Computed properties of CrNbZn4 (F-43m)

CrNbZn4 was derived from TiNbZn4 (F-43m) by replacing Ti by Cr.

We optimised the atoms and lattice with plane-wave r2SCAN in VASP, keeping the symmetry. For comparison we relaxed it with PBEsol (VASP) and the machine-learned potential PET-OMat-S.

Computing times, on virtual CPUs of a shared Intel Xeon server
Method | k-points | One run
r2SCAN (VASP) | 9×9×9 | not given
r2SCAN (GPAW) | 9×9×9 | 2.1 min on 8 CPUs
PBEsol (VASP) | 9×9×9 | not given
SCAN (VASP) | 9×9×9 | not given
TASK (VASP) | 9×9×9 | not given
PET-OMat-S | n/a | under 1 s on 1 CPU
PBEsol+DMFT (w2dynamics) | 14×14×14 | not given
One run is the wall time to compute the 6-atom cell from scratch, at fixed geometry with those k-points, plus any analysis of its bands, orbitals and charges, which differs between methods. DMFT's k-points and times are for primitive cells, which can have fewer atoms, and one run covers its bands and all the iterations of its loop.

r2SCAN tends to overstate a metal's moments. The density of states is a broadened average over interpolated bands, and can be 20% or more from the value at the Fermi level itself. Bulk CrNbZn4 was computed with parallel spins. At its relaxed geometry under PBEsol, the lower of two antiparallel starts ends about 130 meV per magnetic atom higher, and no other order was tried. That test may not hold for r2SCAN, which finds much larger moments.

Formation energy (eV/atom): r2SCAN gives −0.052, PBEsol gives 0.030, PET-OMat-S gives 0.025
Spin moment per atom (μB): r2SCAN gives 0.17, PBEsol gives 0.16
Volume per atom (Å³): r2SCAN gives 14.51, PBEsol gives 13.81, PET-OMat-S gives 14.53
Bulk modulus (GPa): PET-OMat-S gives 101
Density of states at E_F (states/eV per atom): r2SCAN gives 0.32, PBEsol gives 0.33

It has no band gap in r2SCAN, and the states at the Fermi level are mainly Nb d and Cr d. Dynamical mean-field theory (PBEsol+DMFT in w2dynamics; U = 4.5 eV and J = 0.7 eV on Cr d; U = 3 eV and J = 0.48 eV on Nb d) describes the paramagnet at 600 K. Such results depend on U and J. The paramagnet is a metal whose quasiparticles are damped, so its mass enhancement is rough. It has a mass enhancement of 2.3 and unscreened d moments of up to 1.7 μB.

At 0 K, PET-OMat-S finds no imaginary vibration in a supercell of 48 atoms.

data_CrNbZn4
_symmetry_space_group_name_H-M 'F-43m'
_symmetry_Int_Tables_number 216
_cell_length_a 7.036
_cell_length_b 7.036
_cell_length_c 7.036
_cell_angle_alpha 90
_cell_angle_beta 90
_cell_angle_gamma 90
loop_
_atom_site_label
_atom_site_fract_x
_atom_site_fract_y
_atom_site_fract_z
Cr1 0 0 0
Zn1 0.1252 0.1252 0.6252
Nb1 0.25 0.25 0.25